Relaxed structures: La2Ni2Al

In La2Ni2Al, every Ni atom was replaced by Co or Pt. Each began in the structure of La2Ni2Al, and the atoms and the lattice relaxed within its symmetry.

La2Ni2Al (Immm), relaxed in r2SCAN (our DFT code):
{"group": "Immm", "cell": {"a": 4.337, "b": 5.542, "c": 8.675}, "sites": [["Al", "2b", 0, 0.5, 0.5], ["La", "4i", 0, 0, 0.3], ["Ni", "4g", 0, 0.2496, 0]]}

La2Ni2Al (Immm), relaxed in MS-B86bl (VASP):
{"group": "Immm", "cell": {"a": 4.309, "b": 5.524, "c": 8.667}, "sites": [["Al", "2b", 0, 0.5, 0.5], ["La", "4i", 0, 0, 0.3004], ["Ni", "4g", 0, 0.2513, 0]]}

La2Co2Al (Immm), relaxed in PBEsol (our DFT code):
{"group": "Immm", "cell": {"a": 4.105, "b": 5.642, "c": 8.471}, "sites": [["Al", "2b", 0, 0.5, 0.5], ["Co", "4g", 0, 0.2452, 0], ["La", "4i", 0, 0, 0.3035]]}

La2Co2Al (Immm), relaxed in MS-B86bl (VASP):
{"group": "Immm", "cell": {"a": 4.193, "b": 5.743, "c": 8.429}, "sites": [["Al", "2b", 0, 0.5, 0.5], ["Co", "4g", 0, 0.2321, 0], ["La", "4i", 0, 0, 0.3041]]}

La2Co2Al (Immm), relaxed in HSE06 (our DFT code):
{"group": "Immm", "cell": {"a": 4.242, "b": 5.858, "c": 8.263}, "sites": [["Al", "2b", 0, 0.5, 0.5], ["Co", "4g", 0, 0.2219, 0], ["La", "4i", 0, 0, 0.3012]]}

La2Co2Al (Immm), relaxed in HISS (our DFT code):
{"group": "Immm", "cell": {"a": 4.254, "b": 5.909, "c": 8.199}, "sites": [["Al", "2b", 0, 0.5, 0.5], ["Co", "4g", 0, 0.2186, 0], ["La", "4i", 0, 0, 0.2999]]}

La2Pt2Al (Immm), relaxed in PBEsol (our DFT code):
{"group": "Immm", "cell": {"a": 4.379, "b": 5.686, "c": 8.964}, "sites": [["Al", "2b", 0, 0.5, 0.5], ["La", "4i", 0, 0, 0.3005], ["Pt", "4g", 0, 0.2555, 0]]}

La2Pt2Al (Immm), relaxed in MS-B86bl (VASP):
{"group": "Immm", "cell": {"a": 4.374, "b": 5.702, "c": 9.131}, "sites": [["Al", "2b", 0, 0.5, 0.5], ["La", "4i", 0, 0, 0.3023], ["Pt", "4g", 0, 0.2548, 0]]}

La2Pt2Al (Immm), relaxed in HSE06 (our DFT code):
{"group": "Immm", "cell": {"a": 4.454, "b": 5.736, "c": 9.006}, "sites": [["Al", "2b", 0, 0.5, 0.5], ["La", "4i", 0, 0, 0.3022], ["Pt", "4g", 0, 0.2534, 0]]}

La2Pt2Al (Immm), relaxed in HISS (our DFT code):
{"group": "Immm", "cell": {"a": 4.462, "b": 5.729, "c": 9.019}, "sites": [["Al", "2b", 0, 0.5, 0.5], ["La", "4i", 0, 0, 0.3031], ["Pt", "4g", 0, 0.2522, 0]]}

La2Pt2Al (Immm), held on the lattice of La2Ni2Al, relaxed in r2SCAN (our DFT code):
{"group": "Immm", "cell": {"a": 4.337, "b": 5.542, "c": 8.675}, "sites": [["Al", "2b", 0, 0.5, 0.5], ["La", "4i", 0, 0, 0.3007], ["Pt", "4g", 0, 0.2551, 0]]}

La2Pt2Al (Immm), held on the lattice of La2Ni2Al, relaxed in PBEsol (our DFT code):
{"group": "Immm", "cell": {"a": 4.277, "b": 5.472, "c": 8.565}, "sites": [["Al", "2b", 0, 0.5, 0.5], ["La", "4i", 0, 0, 0.3006], ["Pt", "4g", 0, 0.2557, 0]]}

La2Pt2Al (Immm), held on the lattice of La2Ni2Al, relaxed in MS-B86bl (VASP):
{"group": "Immm", "cell": {"a": 4.31, "b": 5.525, "c": 8.667}, "sites": [["Al", "2b", 0, 0.5, 0.5], ["La", "4i", 0, 0, 0.3011], ["Pt", "4g", 0, 0.2554, 0]]}

La2Pt2Al (Immm), held on the lattice of La2Ni2Al, relaxed in HSE06 (our DFT code):
{"group": "Immm", "cell": {"a": 4.398, "b": 5.571, "c": 8.54}, "sites": [["Al", "2b", 0, 0.5, 0.5], ["La", "4i", 0, 0, 0.3028], ["Pt", "4g", 0, 0.2538, 0]]}

La2Pt2Al (Immm), held on the lattice of La2Ni2Al, relaxed in HISS (our DFT code):
{"group": "Immm", "cell": {"a": 4.405, "b": 5.591, "c": 8.523}, "sites": [["Al", "2b", 0, 0.5, 0.5], ["La", "4i", 0, 0, 0.3035], ["Pt", "4g", 0, 0.253, 0]]}
